Magnetic moments of Li4MgCr3O8 (R-3m)

The starting structure is that of Li4MnFe3O8 (C2/m), with Fe replaced by Cr, and Mn replaced by Mg.

Method
VASP relaxed the atoms and the lattice in PBE+U, with PBE PAW potentials (Li_sv, O, Mg, Cr_pv), a 520 eV cutoff, Gaussian smearing of 0.05 eV, U = 3.7 eV on Cr d and 5×5×5 k-points along the computed cell's own vectors. r2SCAN was run once at that geometry, with no U, from the same starting spins. Its potential for Cr has the 3p shell in the core. The spins are collinear and spin–orbit coupling is left out, so no moment has an orbital part. An atom's moment is the part within a sphere round it, so the atoms' moments needn't add up to the cell's. In a test, such moments on V to Ni lay typically 0.2 to 0.4 μB from measured ordered moments. In a test, a search of spin orders like the one below ended with antiparallel spins for three in four known antiferromagnets, and with parallel ones for seven in eight ferromagnets.

Computing times, on virtual CPUs of a shared server
Method | k-points | Work | Runs | Total CPU time
PBE+U (VASP) | 5×5×5 | 1 cell of 16 atoms, relaxed | 4 | 89 min
r2SCAN (VASP) | 5×5×5 | 1 cell of 16 atoms, fixed geometry | 1 | 11 min
A total includes any relaxation, mostly from another method's geometry, and further runs for band edges, spin states, other properties or references, whose cells and meshes can differ.

A machine-learned potential finds that the relaxed structure, once disturbed, distorts and gains about 5 meV per atom or more. In a metal, r2SCAN tends to overstate moments. The PBE+U formation energy is against the pure elements, each relaxed by the same method but with no U on Cr. It includes the fitted corrections of Wang et al. (2021) that the Materials Project uses: −0.687 eV for each O and −1.999 eV for each Cr. In a test on known compounds, such values lay typically 0.05 eV per atom from measured enthalpies, and over 0.18 in one case of ten. It doesn't show whether the crystal is stable against other compounds.

Results
Net spin moment of the 16-atom cell: PBE+U gives 8.00 μB, r2SCAN gives 7.99 μB
Formation energy: PBE+U gives −2.414 eV/atom
Volume: PBE+U gives 9.07 Å³ per atom

In PBE+U the state given has parallel spins, and no gap or one of under 0.1 eV. Its spins started with sizes of 4 μB on Cr. The crystal was first relaxed from a start with parallel spins, and one other pattern of signs was then tried at that geometry. The first state is the one given. The other had antiparallel spins that don't cancel, with a net moment of 2.00 μB for this cell, and lay 36 meV per atom of Cr above it. An order that wasn't tried may lie lower. The relaxation kept the symmetry of the atoms and their starting spins. Any distortions of under 0.02 Å were then averaged out. The crystal started in the space group C2/m and ended in R-3m.

Structure
The crystal is trigonal (R-3m). Its 16-atom cell in fractional coordinates:
a, b, c = 5.895, 5.895, 5.895 Å; α, β, γ = 119.9°, 119.9°, 60.1°
Li 0 0.5 0.5
Li 0 0 0
Li 0.5 0 0.5
Li 0.5 0.5 0
O 0.7432 0.7432 0.7568
O 0.753 0.2693 0.747
O 0.7307 0.247 0.253
O 0.753 0.753 0.2307
O 0.247 0.247 0.7693
O 0.2693 0.753 0.747
O 0.247 0.7307 0.253
O 0.2568 0.2568 0.2432
Mg 0 0 0.5
Cr 0 0.5 0
Cr 0.5 0.5 0.5
Cr 0.5 0 0

Spin moments in μB, in the same order of atoms:
PBE+U: 0.00 0.00 0.00 0.00 −0.02 −0.06 −0.06 −0.06 −0.06 −0.06 −0.06 −0.02 0.00 2.76 2.76 2.76
r2SCAN: 0.00 0.00 0.00 0.00 0.02 −0.02 −0.02 −0.02 −0.02 −0.02 −0.02 0.02 0.00 2.64 2.64 2.64